Relaxed structures: BiRhBr6

One point defect at a time was put into a sheet of BiRhBr6: Rh vacancy; Bi vacancy. The perfect cell has 32 atoms. Its lattice was held, and the atoms relaxed.

A sheet of BiRhBr6, relaxed in r2SCAN:
32
Lattice="13.7909 -0.0048 0 -6.8913 11.9457 0 0 0 16.1459" pbc="T T F"
Br 2.447 0.245 6.575
Br 9.342 0.243 6.575
Br 5.461 1.992 6.575
Br 12.357 1.989 6.575
Br 2.442 3.729 6.575
Br 9.337 3.726 6.575
Br -0.999 6.218 6.575
Br 5.897 6.215 6.575
Br 2.016 7.964 6.575
Br 8.911 7.962 6.575
Br -1.004 9.702 6.575
Br 5.891 9.699 6.575
Bi 0.002 -0.001 8.073
Bi 6.897 -0.003 8.073
Rh 3.45 1.988 8.073
Rh 10.345 1.986 8.073
Bi -3.444 5.972 8.073
Bi 3.451 5.97 8.073
Rh 0.004 7.961 8.073
Rh 6.9 7.959 8.073
Br 4.452 0.244 9.57
Br 11.347 0.242 9.57
Br 1.439 1.993 9.57
Br 8.334 1.991 9.57
Br 4.46 3.728 9.57
Br 11.355 3.726 9.57
Br 1.006 6.217 9.57
Br 7.902 6.215 9.57
Br -2.007 7.966 9.57
Br 4.888 7.963 9.57
Br 1.014 9.701 9.57
Br 7.909 9.699 9.57

A sheet of BiRhBr6, relaxed in PBEsol:
32
Lattice="13.6975 -0.0048 0 -6.8446 11.8648 0 0 0 16.1459" pbc="T T F"
Br 2.438 0.256 6.589
Br 9.287 0.254 6.589
Br 5.409 1.978 6.589
Br 12.258 1.976 6.589
Br 2.433 3.69 6.589
Br 9.281 3.688 6.589
Br -0.984 6.189 6.589
Br 5.865 6.186 6.589
Br 1.987 7.911 6.589
Br 8.836 7.908 6.589
Br -0.99 9.623 6.589
Br 5.859 9.62 6.589
Bi 0.002 -0.001 8.073
Bi 6.85 -0.003 8.073
Rh 3.427 1.975 8.073
Rh 10.275 1.973 8.073
Bi -3.421 5.931 8.073
Bi 3.428 5.929 8.073
Rh 0.004 7.907 8.073
Rh 6.853 7.905 8.073
Br 4.414 0.256 9.557
Br 11.263 0.253 9.557
Br 1.444 1.98 9.557
Br 8.293 1.977 9.557
Br 4.422 3.69 9.557
Br 11.271 3.687 9.557
Br 0.992 6.188 9.557
Br 7.84 6.186 9.557
Br -1.978 7.912 9.557
Br 4.871 7.91 9.557
Br 1 9.622 9.557
Br 7.848 9.62 9.557

A sheet of BiRhBr6, relaxed in HSE06:
32
Lattice="13.832 -0.0048 0 -6.9118 11.9813 0 0 0 16.1459" pbc="T T F"
Br 2.446 0.269 6.586
Br 9.362 0.267 6.586
Br 5.461 1.979 6.586
Br 12.377 1.976 6.586
Br 2.473 3.735 6.586
Br 9.389 3.733 6.586
Br -1.01 6.26 6.586
Br 5.906 6.258 6.586
Br 2.005 7.969 6.586
Br 8.921 7.967 6.586
Br -0.983 9.726 6.586
Br 5.933 9.723 6.586
Bi 0.002 -0.001 8.073
Bi 6.918 -0.003 8.073
Rh 3.46 1.994 8.073
Rh 10.376 1.992 8.073
Bi -3.454 5.99 8.073
Bi 3.462 5.987 8.073
Rh 0.004 7.985 8.073
Rh 6.92 7.983 8.073
Br 4.473 0.269 9.56
Br 11.389 0.266 9.56
Br 1.459 1.98 9.56
Br 8.375 1.978 9.56
Br 4.448 3.734 9.56
Br 11.364 3.732 9.56
Br 1.017 6.259 9.56
Br 7.933 6.257 9.56
Br -1.997 7.971 9.56
Br 4.919 7.968 9.56
Br 0.992 9.725 9.56
Br 7.908 9.723 9.56

A neutral Rh vacancy in a sheet of BiRhBr6, 32-atom cell, spin-polarized, relaxed in r2SCAN:
31
Lattice="13.7909 -0.0048 0 -6.8913 11.9457 0 0 0 16.1459" pbc="T T F"
Br 2.087 0.229 6.284
Br 5.655 1.688 6.284
Br 2.608 4.049 6.284
Br 9.384 0.225 6.622
Br 9.349 3.729 6.556
Br -1.007 6.227 6.556
Br 8.907 7.95 6.556
Br 2.01 8.009 6.622
Br 5.856 9.672 6.622
Br 12.385 2.023 6.663
Br 5.912 6.174 6.663
Br -1.048 9.709 6.663
Bi 0.167 0.095 8.073
Bi 6.731 0.092 8.073
Rh 10.345 1.964 8.073
Bi 3.451 5.778 8.073
Bi -3.444 5.972 8.073
Rh 0.023 7.972 8.073
Rh 6.881 7.97 8.073
Br 11.306 0.225 9.524
Br 8.306 2.025 9.483
Br 0.991 6.175 9.483
Br 4.894 8.008 9.524
Br 1.05 9.674 9.524
Br 7.953 9.706 9.483
Br 11.343 3.728 9.59
Br 7.91 6.224 9.59
Br -2.003 7.954 9.59
Br 4.812 0.228 9.862
Br 1.244 1.689 9.862
Br 4.294 4.048 9.862

A neutral Rh vacancy in a sheet of BiRhBr6, 32-atom cell, spin-polarized, relaxed in PBEsol:
31
Lattice="13.6975 -0.0048 0 -6.8446 11.8648 0 0 0 16.1459" pbc="T T F"
Br 2.071 0.291 6.264
Br 5.563 1.643 6.264
Br 2.646 3.991 6.264
Br 9.32 0.239 6.637
Br 9.286 3.697 6.572
Br -0.994 6.188 6.572
Br 1.983 7.947 6.637
Br 8.841 7.899 6.572
Br 5.829 9.599 6.637
Br 12.294 2.022 6.679
Br 5.887 6.132 6.679
Br -1.048 9.631 6.679
Bi 0.172 0.098 8.073
Bi 6.68 0.095 8.073
Rh 10.275 1.961 8.073
Bi 3.428 5.732 8.073
Bi -3.421 5.931 8.073
Rh 0.015 7.913 8.073
Rh 6.843 7.911 8.073
Br 11.229 0.238 9.509
Br 8.257 2.024 9.467
Br 0.969 6.134 9.467
Br 4.874 7.946 9.509
Br 1.029 9.601 9.509
Br 7.907 9.627 9.467
Br 11.266 3.696 9.574
Br 7.851 6.185 9.574
Br -1.984 7.903 9.574
Br 4.782 0.29 9.882
Br 1.29 1.644 9.882
Br 4.209 3.991 9.882

A neutral Bi vacancy in a sheet of BiRhBr6, 32-atom cell, spin-polarized, relaxed in r2SCAN:
31
Lattice="13.7909 -0.0048 0 -6.8913 11.9457 0 0 0 16.1459" pbc="T T F"
Br 2.503 0.204 6.579
Br 12.274 1.93 6.587
Br 2.534 3.687 6.587
Br 9.273 3.698 6.579
Br 5.889 6.217 6.584
Br -1.008 6.319 6.587
Br 2.023 8.034 6.579
Br 8.914 7.954 6.584
Br 5.897 9.705 6.584
Br 9.237 0.119 6.744
Br 5.621 1.962 6.744
Br -1.058 9.855 6.744
Bi 0.002 0.014 8.073
Rh 3.611 1.895 8.073
Rh 10.184 1.893 8.073
Bi -3.431 5.964 8.073
Bi 3.438 5.962 8.073
Rh 6.9 7.959 8.073
Rh 0.004 8.147 8.073
Br 4.558 0.121 9.402
Br 8.174 1.961 9.402
Br 1.068 9.854 9.402
Br 11.291 0.201 9.566
Br 1.521 1.934 9.559
Br 4.524 3.7 9.566
Br 11.263 3.684 9.559
Br 7.91 6.216 9.561
Br 1.016 6.318 9.559
Br -2.014 8.035 9.566
Br 4.886 7.956 9.561
Br 7.904 9.705 9.561

A neutral Bi vacancy in a sheet of BiRhBr6, 32-atom cell, spin-polarized, relaxed in PBEsol:
31
Lattice="13.6975 -0.0048 0 -6.8446 11.8648 0 0 0 16.1459" pbc="T T F"
Br 2.513 0.182 6.618
Br 12.143 1.908 6.601
Br 2.549 3.625 6.601
Br 9.179 3.66 6.618
Br 5.851 6.187 6.603
Br -0.986 6.323 6.601
Br 8.842 7.895 6.603
Br 2.014 8.013 6.618
Br 5.867 9.632 6.603
Br 9.129 0.117 6.742
Br 5.607 1.91 6.742
Br -1.03 9.828 6.742
Bi 0.002 0.025 8.073
Rh 3.615 1.866 8.073
Rh 10.087 1.864 8.073
Bi -3.399 5.919 8.073
Bi 3.406 5.916 8.073
Rh 6.853 7.905 8.073
Rh 0.004 8.124 8.073
Br 4.572 0.119 9.404
Br 8.095 1.909 9.404
Br 1.04 9.827 9.404
Br 11.187 0.179 9.528
Br 1.559 1.911 9.545
Br 11.154 3.622 9.545
Br 4.524 3.662 9.528
Br 7.854 6.187 9.543
Br 0.993 6.322 9.545
Br 4.864 7.897 9.543
Br -2.005 8.014 9.528
Br 7.84 9.631 9.543

A neutral Bi vacancy in a sheet of BiRhBr6, 32-atom cell, spin-polarized, relaxed in HSE06:
31
Lattice="13.832 -0.0048 0 -6.9118 11.9813 0 0 0 16.1459" pbc="T T F"
Br 2.499 0.271 6.533
Br 9.365 3.686 6.533
Br 1.977 8.014 6.533
Br 12.24 1.847 6.605
Br 2.654 3.68 6.605
Br 5.906 6.258 6.589
Br -1.052 6.444 6.605
Br 8.921 7.967 6.589
Br 5.934 9.723 6.589
Br 5.799 2.024 6.92
Br -1.191 9.995 6.92
Br 2.321 11.933 6.92
Rh 3.647 1.886 8.073
Rh 10.19 1.884 8.073
Bi 3.468 5.991 8.073
Bi 10.371 5.989 8.073
Rh 6.92 7.983 8.073
Rh 0.004 8.201 8.073
Bi 6.922 11.968 8.073
Br 8.038 2.023 9.226
Br 1.201 9.995 9.226
Br -2.309 11.934 9.226
Br 1.597 1.851 9.541
Br 11.184 3.677 9.541
Br 1.06 6.443 9.541
Br 11.337 0.268 9.613
Br 4.473 3.688 9.613
Br 7.933 6.257 9.557
Br -1.969 8.015 9.613
Br 4.92 7.968 9.557
Br 7.908 9.722 9.557
